Tetragonal Cs2NaInClF5 from first principles

Cs2NaInClF5 was modelled from Cs2NaFeCl6 (Fm-3m) by replacing 83.3% of the Cl by F in an ordered pattern, then replacing Fe by In.

We optimised the atoms and lattice with plane-wave HSE06 in VASP, keeping the symmetry. For comparison we relaxed it with r2SCAN (VASP) and the machine-learned potential PET-OMat-S+D3(BJ).

Computing times, on virtual CPUs of a shared Intel Xeon server
Method | k-points | One run
HSE06 (VASP) | 3×3×3 | 4.5 min on 12 CPUs
r2SCAN (VASP) | 5×5×5 | 5.1 min on 2 CPUs
HSE06+BSE (VASP) | 4×4×4 | 11 min on 16 CPUs
PET-OMat-S+D3(BJ) | n/a | under 1 s on 1 CPU
One run is the wall time to compute the 10-atom cell from scratch, at fixed geometry with those k-points, plus any analysis of its bands, orbitals and charges, which differs between methods. Semilocal runs correct the energies, forces and stresses of HSE06 (VASP) for a coarse k-mesh, and a single run's time leaves them out. The time of a method with +BSE in its name includes its semilocal bands and screening, but not the run whose gap it borrows.

The HSE06 k-mesh is coarse, which can put its gap about 0.05 eV off.

Property | Method and value
Band gap (eV) | HSE06 gives 5.99, r2SCAN gives 5.05
Formation energy (eV/atom) | HSE06 gives −2.640, r2SCAN gives −2.803
Volume per atom (Å³) | HSE06 gives 20.48, r2SCAN gives 19.84, PET-OMat-S+D3(BJ) gives 20.26
Bulk modulus (GPa) | PET-OMat-S+D3(BJ) gives 30
Harmonic-mean electron mass (m_e) | r2SCAN gives 0.557

In HSE06 the gap is direct; the valence edge is mainly Cl p. TASK in the program GPAW has no result, as it didn't converge within the allowed steps. Excitons were added by the Bethe-Salpeter equation (HSE06+BSE, in VASP), on r2SCAN bands moved rigidly to the gap of HSE06. In tests, such excitons' binding energies lay 10 to 90% above those of published calculations. The ions are held still. In a polar crystal their screening weakens the real binding, at times severalfold if it is well under 1 eV. The equation's k-mesh and limited bands can put its refractive index 5% off, or 10% near the absorption edge. HSE06's gap is often 1 to 3 eV too narrow in a wide-gap crystal, and about 1 eV in a thin film, which puts the excitons too low by as much, and an index up to 15% too high. In HSE06+BSE, the lowest direct exciton's binding energy is 1.47 eV, the lowest bright exciton's energy is 4.52 eV and the mean refractive index at 589 nm is 1.62. The binding energy counts from the smallest direct gap, and that exciton is bright.

At 0 K, PET-OMat-S+D3(BJ) finds no imaginary vibration in a supercell of 80 atoms.

data_Cs2NaInClF5
_symmetry_space_group_name_H-M 'I4mm'
_symmetry_Int_Tables_number 107
_cell_length_a 6.541
_cell_length_b 6.541
_cell_length_c 9.575
_cell_angle_alpha 90
_cell_angle_beta 90
_cell_angle_gamma 90
loop_
_atom_site_label
_atom_site_fract_x
_atom_site_fract_y
_atom_site_fract_z
Na1 0 0 0.0273
F1 0.2272 0.2272 0.4912
F2 0 0 0.2662
Cl1 0 0 0.7469
In1 0 0 0.4863
Cs1 0 0.5 0.2542